Relaxed structures: Y5IrZn4

One point defect at a time was put into Y5IrZn4: Ir-on-Zn antisite (14-fold site); Zn-on-Y antisite (site 3 of 3). The perfect cell has 40 atoms. Its lattice was held, and the atoms relaxed.

Y5IrZn4 (P4/mmm), relaxed in PBEsol:
{"group": "P4/mmm", "cell": {"a": 3.494, "c": 17.469}, "sites": [["Ir", "1d", 0.5, 0.5, 0.5], ["Y", "1a", 0, 0, 0], ["Y", "2g", 0, 0, 0.2026], ["Y", "2g", 0, 0, 0.4083], ["Zn", "2h", 0.5, 0.5, 0.1013], ["Zn", "2h", 0.5, 0.5, 0.302]]}

A neutral Ir-on-Zn antisite (14-fold site) in Y5IrZn4 (P4/mmm), 40-atom cell, relaxed in r2SCAN:
{"group": "I4mm", "cell": {"a": 7.059, "c": 35.428}, "sites": [["Ir", "2a", 0, 0, 0.4001], ["Ir", "2a", 0, 0, 0.5014], ["Ir", "2a", 0, 0, 0.9986], ["Ir", "4b", 0, 0.5, 0.4988], ["Y", "8c", 0.2433, 0.2433, 0.3535], ["Y", "8c", 0.246, 0.246, 0.4531], ["Y", "8c", 0.2489, 0.2489, 0.7504], ["Y", "8c", 0.249, 0.249, 0.0448], ["Y", "8c", 0.2498, 0.2498, 0.6484], ["Zn", "2a", 0, 0, 0.0991], ["Zn", "2a", 0, 0, 0.2], ["Zn", "2a", 0, 0, 0.2987], ["Zn", "2a", 0, 0, 0.5976], ["Zn", "2a", 0, 0, 0.6991], ["Zn", "2a", 0, 0, 0.8021], ["Zn", "2a", 0, 0, 0.9018], ["Zn", "4b", 0, 0.5, 0.0985], ["Zn", "4b", 0, 0.5, 0.1995], ["Zn", "4b", 0, 0.5, 0.3015], ["Zn", "4b", 0, 0.5, 0.402]]}

A neutral Ir-on-Zn antisite (14-fold site) in Y5IrZn4 (P4/mmm), 40-atom cell, relaxed in PBEsol:
{"group": "I4mm", "cell": {"a": 6.988, "c": 34.937}, "sites": [["Ir", "2a", 0, 0, 0.4002], ["Ir", "2a", 0, 0, 0.5018], ["Ir", "2a", 0, 0, 0.9985], ["Ir", "4b", 0, 0.5, 0.4988], ["Y", "8c", 0.2432, 0.2432, 0.3532], ["Y", "8c", 0.2459, 0.2459, 0.4529], ["Y", "8c", 0.2485, 0.2485, 0.7503], ["Y", "8c", 0.2488, 0.2488, 0.0451], ["Y", "8c", 0.2496, 0.2496, 0.6486], ["Zn", "2a", 0, 0, 0.0994], ["Zn", "2a", 0, 0, 0.2001], ["Zn", "2a", 0, 0, 0.2983], ["Zn", "2a", 0, 0, 0.5976], ["Zn", "2a", 0, 0, 0.6991], ["Zn", "2a", 0, 0, 0.8022], ["Zn", "2a", 0, 0, 0.9015], ["Zn", "4b", 0, 0.5, 0.0987], ["Zn", "4b", 0, 0.5, 0.1995], ["Zn", "4b", 0, 0.5, 0.3015], ["Zn", "4b", 0, 0.5, 0.4018]]}

A neutral Zn-on-Y antisite (site 3 of 3) in Y5IrZn4 (P4/mmm), 40-atom cell, relaxed in r2SCAN:
{"group": "I4mm", "cell": {"a": 7.059, "c": 35.428}, "sites": [["Ir", "8c", 0.2494, 0.2494, 0.2477], ["Y", "2a", 0, 0, 0.0025], ["Y", "2a", 0, 0, 0.1011], ["Y", "2a", 0, 0, 0.2889], ["Y", "2a", 0, 0, 0.3992], ["Y", "2a", 0, 0, 0.4979], ["Y", "2a", 0, 0, 0.608], ["Y", "2a", 0, 0, 0.705], ["Y", "2a", 0, 0, 0.7953], ["Y", "2a", 0, 0, 0.8953], ["Y", "4b", 0, 0.5, 0.1025], ["Y", "4b", 0, 0.5, 0.2036], ["Y", "4b", 0, 0.5, 0.2941], ["Y", "4b", 0, 0.5, 0.3973], ["Y", "4b", 0, 0.5, 0.4997], ["Zn", "2a", 0, 0, 0.2058], ["Zn", "8c", 0.2194, 0.2194, 0.1567], ["Zn", "8c", 0.2337, 0.2337, 0.5515], ["Zn", "8c", 0.2381, 0.2381, 0.3469], ["Zn", "8c", 0.2389, 0.2389, 0.9488]]}

A neutral Zn-on-Y antisite (site 3 of 3) in Y5IrZn4 (P4/mmm), 40-atom cell, relaxed in PBEsol:
{"group": "I4mm", "cell": {"a": 6.988, "c": 34.937}, "sites": [["Ir", "8c", 0.2498, 0.2498, 0.7478], ["Y", "2a", 0, 0, 0.0024], ["Y", "2a", 0, 0, 0.1008], ["Y", "2a", 0, 0, 0.2894], ["Y", "2a", 0, 0, 0.3994], ["Y", "2a", 0, 0, 0.4981], ["Y", "2a", 0, 0, 0.6075], ["Y", "2a", 0, 0, 0.7044], ["Y", "2a", 0, 0, 0.7955], ["Y", "2a", 0, 0, 0.8957], ["Y", "4b", 0, 0.5, 0.1022], ["Y", "4b", 0, 0.5, 0.2035], ["Y", "4b", 0, 0.5, 0.2943], ["Y", "4b", 0, 0.5, 0.3976], ["Y", "4b", 0, 0.5, 0.4997], ["Zn", "2a", 0, 0, 0.2058], ["Zn", "8c", 0.221, 0.221, 0.1563], ["Zn", "8c", 0.2347, 0.2347, 0.5514], ["Zn", "8c", 0.239, 0.239, 0.3472], ["Zn", "8c", 0.2397, 0.2397, 0.9489]]}
